Crystal record: Mg3PdAl3SnGe (P-6)

Mg3PdAl3SnGe was modelled from Mg3PdAl3Ge2 (P-62m) by replacing 50% of the Ge by Sn in an ordered pattern.

Our DFT code relaxed the cell in r2SCAN, with our DFT code's soft PAW datasets, plane waves to 500 eV, Gaussian smearing of 0.1 eV. That geometry also served for TPSS (VASP). A copy was also relaxed with PBEsol (our DFT code) and the machine-learned potential MACE-MPA-0.

Computing times, on virtual CPUs of a shared AMD EPYC server
Method | k-points | One run
r2SCAN (our DFT code) | 6×6×9 | 60 s on 1 CPU
PBEsol (our DFT code) | 6×6×9 | 41 s on 1 CPU
TPSS (VASP) | 6×6×9 | not given
HSE06 (our DFT code) | 6×6×9 | 65 s on 8 CPUs
MACE-MPA-0 | n/a | under 1 s on 1 CPU
One run is the wall time to compute the 9-atom cell from scratch, at fixed geometry with those k-points, plus any analysis of its bands, orbitals and charges, which differs between methods.

r2SCAN: This metal's shear constants change too much with the k-mesh or smearing to give. The density of states is a broadened average over interpolated bands, and can be 20% or more from the value at the Fermi level itself.

Property | r2SCAN | PBEsol | MACE-MPA-0 | TPSS
Formation energy (eV/atom) | −0.328 | −0.338 | −0.309 | n/a
Volume per atom (Å³) | 18.70 | 18.60 | 19.18 | n/a
Bulk modulus (GPa) | 75 | 74 | 69 | n/a
Density of states within 0.4 eV of E_F (states/eV per atom) | 0.21 | 0.25 | n/a | 0.25

It has no band gap in r2SCAN. It has none in HSE06 either.

At 0 K, PBEsol finds no imaginary vibration at the zone centre. Its r2SCAN energy of mixing from Mg3PdAl3Ge2 and Mg3PdAl3Sn2 in the P-62m structure is +9 meV/atom.

Hexagonal, P-6 (No. 174), with a = 6.929 Å, c = 4.049 Å
Mg 3j (0.0201, 0.6177, 0)
Al 3k (0.0105, 0.2411, 1/2)
Sn 1f (2/3, 1/3, 1/2)
Ge 1d (1/3, 2/3, 1/2)
Pd 1a (0, 0, 0)